Relaxed structures: TaNbNi2Al4

Films of TaNbNi2Al4 with (010) faces were cut to different thicknesses. Each has the bulk's composition, and bare surfaces. Indices refer to the conventional cell of the ordered crystal (Cm). On the tetragonal axes of the simpler crystal in which Nb and Ta aren't told apart, (010) is of the type {100}. The in-plane lattice was held at the bulk's, and all atoms relaxed.

TaNbNi2Al4 (Cm), relaxed in r2SCAN:
{"group": "Cm", "cell": {"a": 8.956, "b": 3.771, "c": 7.597, "beta": 114.91}, "sites": [["Al", "2a", 0.0035, 0.5, 0.2484], ["Al", "2a", 0.2477, 0, 0.8797], ["Al", "2a", 0.2518, 0, 0.3708], ["Al", "2a", 0.4922, 0, 0.748], ["Nb", "2a", 0.4964, 0.5, 0.9949], ["Ni", "2a", 0.239, 0.5, 0.6129], ["Ni", "2a", 0.264, 0.5, 0.1405], ["Ta", "2a", 0.0053, 0, 0.5048]]}

TaNbNi2Al4 (Cm), relaxed in r2SCAN+rVV10:
{"group": "Cm", "cell": {"a": 8.932, "b": 3.765, "c": 7.582, "beta": 114.93}, "sites": [["Al", "2a", 0.0034, 0.5, 0.2484], ["Al", "2a", 0.2478, 0, 0.8794], ["Al", "2a", 0.2517, 0, 0.3709], ["Al", "2a", 0.4929, 0, 0.7483], ["Nb", "2a", 0.4966, 0.5, 0.9951], ["Ni", "2a", 0.2395, 0.5, 0.6133], ["Ni", "2a", 0.2631, 0.5, 0.1397], ["Ta", "2a", 0.005, 0, 0.5046]]}

The (010) surface of TaNbNi2Al4 (Cm), 3.8 Å film, relaxed in r2SCAN:
16
Lattice="7.597 0.0032 0 -3.7751 8.123 0 0 0 14.8821" pbc="T T F"
Al 6.125 1.271 6.05
Al 1.417 0.976 6.34
Ni 3.757 1.64 6.32
Al 0.618 4.759 6.269
Al 3.125 5.843 6.44
Nb 5.281 3.919 6.798
Ta 0.724 7.411 7.201
Ni -1.962 6.687 7.358
Ni -0.074 2.625 7.524
Ta 2.611 3.349 7.681
Nb 3.394 7.98 8.084
Al 5.013 1.782 8.442
Al -0.47 5.038 8.543
Al 2.505 0.697 8.613
Ni 1.87 5.702 8.562
Al 4.237 5.333 8.832

The (010) surface of TaNbNi2Al4 (Cm), 3.8 Å film, relaxed in PBEsol:
16
Lattice="7.5712 -0.0004 0 -3.7661 8.0936 0 0 0 14.8821" pbc="T T F"
Al 6.107 1.28 6.041
Al 1.416 0.963 6.324
Ni 3.748 1.64 6.342
Al 0.59 4.725 6.26
Al 3.121 5.819 6.419
Nb 5.261 3.909 6.818
Ta 0.71 7.386 7.196
Ni -1.948 6.65 7.338
Ni -0.065 2.603 7.544
Ta 2.593 3.34 7.686
Nb 3.378 7.956 8.064
Al 5.004 1.772 8.463
Ni 1.865 5.687 8.54
Al 2.473 0.679 8.622
Al -0.467 5.01 8.558
Al 4.224 5.327 8.841

The (010) surface of TaNbNi2Al4 (Cm), 3.8 Å film, relaxed in r2SCAN+rVV10:
16
Lattice="7.5807 0.0031 0 -3.7671 8.0978 0 0 0 14.8821" pbc="T T F"
Al 6.113 1.257 6.046
Al 1.428 0.942 6.335
Ni 3.753 1.642 6.327
Al 0.606 4.761 6.253
Al 3.123 5.84 6.438
Nb 5.267 3.911 6.786
Ta 0.702 7.399 7.21
Ni -1.948 6.652 7.368
Ni -0.065 2.603 7.514
Ta 2.586 3.35 7.672
Nb 3.384 7.96 8.097
Al 5.007 1.791 8.445
Al -0.455 4.991 8.547
Al 2.49 0.713 8.629
Ni 1.87 5.691 8.556
Al 4.229 5.306 8.836

The (010) surface of TaNbNi2Al4 (Cm), 5.6 Å film, relaxed in r2SCAN:
24
Lattice="7.597 0.0032 0 -3.7751 8.123 0 0 0 16.7643" pbc="T T F"
Al 5.717 0.898 6.155
Nb 5.702 3.8 6.358
Ta 1.913 3.997 6.463
Al -0.127 5.951 6.603
Al 3.95 5.959 6.621
Ni 3.657 2.036 6.738
Ni 0.162 2.095 6.697
Al 1.902 0.002 6.854
Al 1.885 2.048 8.382
Al 5.713 2.132 8.382
Al -0.066 3.988 8.382
Al 3.876 3.971 8.382
Ni 1.896 5.635 8.382
Ni -1.874 6.104 8.382
Ta 0.47 8.017 8.382
Nb 3.383 8.025 8.382
Al 1.902 0.002 9.911
Ni 3.657 2.036 10.027
Ni 0.162 2.095 10.068
Al 3.95 5.959 10.143
Al -0.127 5.951 10.161
Ta 1.913 3.997 10.301
Nb 5.702 3.8 10.407
Al 5.717 0.898 10.609

The (010) surface of TaNbNi2Al4 (Cm), 5.6 Å film, relaxed in PBEsol:
24
Lattice="7.5712 -0.0004 0 -3.7661 8.0936 0 0 0 16.7643" pbc="T T F"
Al 5.7 0.855 6.151
Nb 5.68 3.784 6.387
Ta 1.905 3.976 6.493
Al -0.115 5.94 6.582
Al 3.921 5.942 6.603
Ni 3.649 2.012 6.734
Ni 0.157 2.076 6.699
Al 1.886 0.016 6.804
Al 1.879 2.024 8.382
Al 5.702 2.104 8.382
Al -0.071 3.992 8.382
Al 3.866 3.963 8.382
Ni 1.889 5.649 8.382
Ni -1.868 6.113 8.382
Ta 0.443 7.993 8.382
Nb 3.376 7.987 8.382
Al 1.886 0.016 9.961
Ni 3.649 2.012 10.03
Ni 0.157 2.076 10.065
Al -0.115 5.94 10.182
Al 3.921 5.942 10.161
Ta 1.905 3.976 10.271
Nb 5.68 3.784 10.377
Al 5.7 0.855 10.613

The (010) surface of TaNbNi2Al4 (Cm), 5.6 Å film, relaxed in r2SCAN+rVV10:
24
Lattice="7.5807 0.0031 0 -3.7671 8.0978 0 0 0 16.7643" pbc="T T F"
Al 5.705 0.883 6.155
Nb 5.689 3.785 6.348
Ta 1.909 3.983 6.462
Al -0.127 5.936 6.587
Al 3.942 5.944 6.601
Ni 3.652 2.034 6.74
Ni 0.159 2.09 6.705
Al 1.896 0.002 6.845
Al 1.885 2.04 8.382
Al 5.701 2.124 8.382
Al -0.072 3.99 8.382
Al 3.876 3.977 8.382
Ni 1.892 5.614 8.382
Ni -1.871 6.078 8.382
Ta 0.465 7.987 8.382
Nb 3.375 7.991 8.382
Al 1.896 0.002 9.919
Ni 3.652 2.034 10.024
Ni 0.159 2.09 10.06
Al -0.127 5.936 10.177
Al 3.942 5.944 10.163
Ta 1.909 3.983 10.303
Nb 5.689 3.785 10.416
Al 5.705 0.883 10.609

The (010) surface of TaNbNi2Al4 (Cm), 7.5 Å film, relaxed in r2SCAN:
32
Lattice="7.597 0.0032 0 -3.7751 8.123 0 0 0 18.6464" pbc="T T F"
Al 5.749 0.951 6.248
Al 1.845 0.255 6.536
Ta 1.934 3.929 6.508
Al -0.122 5.813 6.545
Nb 5.651 3.727 6.594
Ni 3.666 2.016 6.696
Ni 0.107 2.252 6.814
Al 3.974 5.93 6.772
Nb 7.392 0.095 8.24
Ta 0.233 8.102 8.157
Ni 1.85 5.708 8.272
Ni -1.736 6.274 8.303
Al 3.79 3.806 8.433
Al 1.905 2.009 8.552
Al -0.001 3.973 8.562
Al 5.71 2.052 8.81
Al 3.823 6.113 9.837
Al 0.017 6.071 10.095
Al -1.889 8.034 10.084
Al 1.902 7.868 10.213
Ni 0.152 2.212 10.343
Ni 3.737 1.646 10.374
Nb 5.505 4.156 10.407
Ta 2.121 4.041 10.49
Ni -1.781 6.313 11.832
Al 5.862 1.868 11.875
Ni 1.779 6.077 11.95
Al 1.766 1.751 12.101
Al -0.042 4.316 12.111
Nb 3.764 7.789 12.052
Ta 0.046 7.99 12.139
Al 3.861 5.012 12.399

The (010) surface of TaNbNi2Al4 (Cm), 7.5 Å film, relaxed in PBEsol:
32
Lattice="7.5712 -0.0004 0 -3.7661 8.0936 0 0 0 18.6464" pbc="T T F"
Al 5.737 0.905 6.242
Al 1.835 0.262 6.507
Ta 1.927 3.901 6.527
Al -0.111 5.807 6.523
Nb 5.63 3.711 6.6
Ni 3.667 2.006 6.701
Al 3.939 5.913 6.727
Ni 0.098 2.233 6.822
Nb 7.386 0.077 8.243
Ta 0.209 8.072 8.161
Ni 1.845 5.701 8.268
Ni -1.746 6.241 8.292
Al 3.78 3.814 8.441
Al 1.898 2.002 8.556
Al -0.008 3.968 8.554
Al 5.692 2.036 8.789
Al 3.809 6.083 9.857
Al 0.015 6.048 10.09
Al -1.891 8.015 10.093
Al 1.897 7.861 10.205
Ni 3.728 1.654 10.378
Ni 0.137 2.195 10.355
Nb 5.503 4.124 10.403
Ta 2.092 4.025 10.485
Ni -1.785 6.28 11.824
Al 5.822 1.866 11.92
Ni 1.784 6.053 11.946
Nb 3.747 7.758 12.047
Al 1.772 1.76 12.123
Al -0.048 4.309 12.14
Ta 0.044 7.948 12.119
Al 3.854 4.952 12.404

The (010) surface of TaNbNi2Al4 (Cm), 7.5 Å film, relaxed in r2SCAN+rVV10:
32
Lattice="7.5807 0.0031 0 -3.7671 8.0978 0 0 0 18.6464" pbc="T T F"
Al 5.736 0.932 6.244
Al 1.846 0.25 6.527
Ta 1.928 3.919 6.506
Al -0.13 5.805 6.536
Nb 5.642 3.716 6.581
Ni 3.663 2.011 6.705
Al 3.968 5.92 6.746
Ni 0.107 2.238 6.813
Nb 7.383 0.089 8.242
Ta 0.228 8.068 8.164
Ni 1.847 5.693 8.272
Ni -1.741 6.239 8.315
Al 3.786 3.821 8.427
Al 1.908 2.002 8.547
Al -0.004 3.964 8.555
Al 5.69 2.047 8.792
Al 3.806 6.096 9.855
Al 0.025 6.051 10.099
Al -1.887 8.013 10.092
Al 1.902 7.869 10.22
Ni 0.143 2.19 10.332
Ni 3.73 1.645 10.375
Nb 5.499 4.138 10.405
Ta 2.112 4.019 10.483
Ni -1.776 6.287 11.833
Al 5.852 1.871 11.9
Ni 1.78 6.059 11.941
Al 1.754 1.756 12.111
Al -0.038 4.299 12.12
Nb 3.758 7.765 12.065
Ta 0.044 7.968 12.141
Al 3.853 4.981 12.402

The (010) surface of TaNbNi2Al4 (Cm), 9.4 Å film, relaxed in r2SCAN:
40
Lattice="7.597 0.0032 0 -3.7751 8.123 0 0 0 20.5285" pbc="T T F"
Al 5.739 0.863 6.293
Al 1.856 0.259 6.491
Nb 5.68 3.686 6.575
Ta 1.941 3.987 6.564
Al -0.264 5.886 6.57
Al 4.079 5.896 6.643
Ni 3.672 2.014 6.7
Ni 0.148 2.118 6.738
Ni 1.878 5.984 8.151
Ta 0.164 8.087 8.248
Nb 3.658 8.07 8.293
Al -0.005 3.973 8.434
Ni -1.841 6.401 8.415
Al 1.905 2.021 8.52
Al 3.823 3.889 8.454
Al 5.725 1.983 8.775
Al 1.89 0.034 10.264
Ni 3.693 1.837 10.264
Ni 0.161 1.991 10.264
Nb -1.891 4.158 10.264
Ta 1.918 4.25 10.264
Al -0.108 6.123 10.264
Al 3.951 6.117 10.264
Al 1.904 7.783 10.264
Al 5.725 1.983 11.754
Al 1.905 2.021 12.008
Al 3.823 3.889 12.075
Al -0.005 3.973 12.094
Ni -1.841 6.401 12.114
Nb 3.658 8.07 12.236
Ta 0.164 8.087 12.281
Ni 1.878 5.984 12.378
Ni 3.672 2.014 13.828
Ni 0.148 2.118 13.791
Al 4.079 5.896 13.886
Al 1.856 0.259 14.038
Nb 5.68 3.686 13.954
Ta 1.941 3.987 13.964
Al -0.264 5.886 13.959
Al 5.739 0.863 14.236

The (010) surface of TaNbNi2Al4 (Cm), 9.4 Å film, relaxed in PBEsol:
40
Lattice="7.5712 -0.0004 0 -3.7661 8.0936 0 0 0 20.5285" pbc="T T F"
Al 5.732 0.825 6.286
Al 1.837 0.268 6.476
Al -0.246 5.868 6.519
Nb 5.644 3.673 6.582
Ta 1.942 3.956 6.593
Al 4.039 5.889 6.59
Ni 3.672 1.99 6.711
Ni 0.133 2.123 6.776
Ni 1.869 5.973 8.167
Ta 0.148 8.041 8.238
Nb 3.652 8.018 8.293
Al -0.019 4.002 8.43
Ni -1.835 6.338 8.4
Al 1.905 2.01 8.536
Al 3.817 3.917 8.456
Al 5.708 1.973 8.754
Al 1.879 0.013 10.264
Ni 3.702 1.792 10.264
Ni 0.149 1.989 10.264
Nb -1.888 4.138 10.264
Ta 1.907 4.223 10.264
Al -0.097 6.099 10.264
Al 3.918 6.088 10.264
Al 1.891 7.792 10.264
Al 5.708 1.973 11.775
Al 1.905 2.01 11.992
Al 3.817 3.917 12.072
Al -0.019 4.002 12.099
Ni -1.835 6.338 12.129
Nb 3.652 8.018 12.235
Ta 0.148 8.041 12.29
Ni 1.869 5.973 12.362
Ni 3.672 1.99 13.817
Ni 0.133 2.123 13.752
Nb 5.644 3.673 13.947
Ta 1.942 3.956 13.936
Al 4.039 5.889 13.938
Al -0.246 5.868 14.01
Al 1.837 0.268 14.053
Al 5.732 0.825 14.243

The (010) surface of TaNbNi2Al4 (Cm), 9.4 Å film, relaxed in r2SCAN+rVV10:
40
Lattice="7.5807 0.0031 0 -3.7671 8.0978 0 0 0 20.5285" pbc="T T F"
Al 5.731 0.842 6.29
Al 1.851 0.268 6.485
Al -0.259 5.872 6.538
Nb 5.663 3.677 6.565
Ta 1.938 3.964 6.563
Al 4.062 5.889 6.608
Ni 3.675 2.005 6.713
Ni 0.138 2.115 6.758
Ni 1.874 5.962 8.158
Ta 0.158 8.05 8.248
Nb 3.658 8.037 8.298
Al 3.819 3.91 8.448
Al -0.012 3.987 8.428
Ni -1.836 6.353 8.406
Al 1.906 2.014 8.526
Al 5.71 1.978 8.759
Al 1.888 0.023 10.264
Ni 3.695 1.824 10.264
Ni 0.154 1.988 10.264
Nb -1.888 4.139 10.264
Ta 1.912 4.23 10.264
Al -0.102 6.102 10.264
Al 3.935 6.094 10.264
Al 1.899 7.779 10.264
Al 5.71 1.978 11.769
Al 1.906 2.014 12.002
Al 3.819 3.91 12.08
Al -0.012 3.987 12.1
Ni -1.836 6.353 12.122
Nb 3.658 8.037 12.231
Ta 0.158 8.05 12.28
Ni 1.874 5.962 12.371
Ni 3.675 2.005 13.815
Ni 0.138 2.115 13.77
Al 4.062 5.889 13.92
Al 1.851 0.268 14.043
Nb 5.663 3.677 13.964
Ta 1.938 3.964 13.965
Al -0.259 5.872 13.99
Al 5.731 0.842 14.238
